Relaxed structures: ZrO2

Films of ZrO2 with (100) faces were cut to different thicknesses. Each has the bulk's composition, and bare surfaces. The in-plane lattice was held at the bulk's, and all atoms relaxed.

ZrO2 (Pca21), relaxed in PBEsol (GPAW):
{"group": "Pca2_1", "cell": {"a": 5.246, "b": 5.039, "c": 5.059}, "sites": [["O", "4a", 0.1327, 0.93, 0.1088], ["O", "4a", 0.232, 0.4618, 0.4999], ["Zr", "4a", 0.0313, 0.7327, 0.7472]]}

The (100) surface of ZrO2 (Pca21), 5.3 Å film, relaxed in PBEsol (GPAW):
12
Lattice="5.0588 0 0 0 5.0387 0 0 0 18.0744" pbc="T T F"
O 4.88 0 6.795
O 2.351 2.519 6.795
Zr 3.615 1.26 7.714
Zr 1.086 3.779 7.714
O 2.351 0 8.603
O 4.88 2.519 8.603
O 4.88 0 9.472
O 2.351 2.519 9.472
Zr 1.086 1.26 10.361
Zr 3.615 3.779 10.361
O 2.351 0 11.28
O 4.88 2.519 11.28

The (100) surface of ZrO2 (Pca21), 7.9 Å film, relaxed in PBEsol (GPAW):
18
Lattice="5.0588 0 0 0 5.0387 0 0 0 20.7035" pbc="T T F"
O 2.351 2.517 6.78
O 4.88 5.036 6.779
Zr 3.616 1.256 7.712
Zr 1.086 3.776 7.713
O 4.881 2.515 8.629
O 2.351 5.036 8.631
O 2.35 2.518 9.405
O 4.88 5.036 9.404
Zr 1.083 1.259 10.351
Zr 3.612 3.779 10.352
O 2.351 0.003 11.3
O 4.88 2.521 11.299
O 4.881 0.003 12.073
O 2.352 2.523 12.074
Zr 3.616 1.263 12.991
Zr 1.087 3.782 12.992
O 2.351 0.003 13.924
O 4.881 2.522 13.923

The (100) surface of ZrO2 (Pca21), 10.5 Å film, relaxed in PBEsol (GPAW):
24
Lattice="5.0588 0 0 0 5.0387 0 0 0 23.3327" pbc="T T F"
O 4.88 0.002 6.784
O 2.35 2.521 6.784
Zr 3.615 1.261 7.721
Zr 1.085 3.781 7.722
O 4.879 2.522 8.648
O 2.35 0.002 8.65
O 4.88 0.001 9.39
O 2.35 2.521 9.391
Zr 1.09 1.257 10.354
Zr 3.619 3.777 10.354
O 4.879 2.514 11.333
O 2.351 5.034 11.334
O 2.35 2.514 12
O 4.88 5.034 11.998
Zr 3.619 1.257 12.979
Zr 1.089 3.777 12.979
O 2.35 0.001 13.942
O 4.879 2.521 13.942
O 4.879 0.002 14.683
O 2.349 2.522 14.684
Zr 1.085 1.261 15.611
Zr 3.615 3.781 15.611
O 2.35 0.002 16.549
O 4.879 2.521 16.549
